Relaxed structures: WSiC2

In WSiC2, a fraction x of the Si atoms was replaced by Ti. Every composition used one cell of 12 atoms with 3 of these sites, and the atoms and the lattice relaxed.

WSiC2 (P3m1), relaxed in r2SCAN (VASP):
{"group": "P3m1", "cell": {"a": 3.103, "c": 5.592}, "sites": [["C", "1b", "1/3", "2/3", 0.394], ["C", "1c", "2/3", "1/3", 0.8436], ["Si", "1c", "2/3", "1/3", 0.4966], ["W", "1b", "1/3", "2/3", 0.0158]]}

W3TiSi2C6 (P31m), relaxed in PBEsol (VASP):
{"group": "P31m", "cell": {"a": 5.525, "c": 5.429}, "sites": [["C", "1a", 0, 0, 0.1462], ["C", "2b", "1/3", "2/3", 0.1445], ["C", "3c", 0, 0.3669, 0.6096], ["Si", "2b", "1/3", "2/3", 0.4985], ["Ti", "1a", 0, 0, 0.5336], ["W", "3c", 0, 0.3321, 0.9851]]}

W3Ti2SiC6 (P-62m), relaxed in PBEsol (VASP):
{"group": "P-62m", "cell": {"a": 6.121, "c": 4.265}, "sites": [["C", "1a", 0, 0, 0], ["C", "2c", "1/3", "2/3", 0], ["C", "3g", 0, 0.3073, 0.5], ["Si", "1b", 0, 0, 0.5], ["Ti", "2d", "1/3", "2/3", 0.5], ["W", "3f", 0, 0.332, 0]]}

WTiC2 (P-6m2), relaxed in r2SCAN (VASP):
{"group": "P-6m2", "cell": {"a": 3.607, "c": 4.25}, "sites": [["C", "1c", "1/3", "2/3", 0], ["C", "1f", "2/3", "1/3", 0.5], ["Ti", "1e", "2/3", "1/3", 0], ["W", "1d", "1/3", "2/3", 0.5]]}

WTiC2 (P-6m2), relaxed in PBEsol (VASP):
{"group": "P-6m2", "cell": {"a": 3.588, "c": 4.224}, "sites": [["C", "1c", "1/3", "2/3", 0], ["C", "1f", "2/3", "1/3", 0.5], ["Ti", "1e", "2/3", "1/3", 0], ["W", "1d", "1/3", "2/3", 0.5]]}
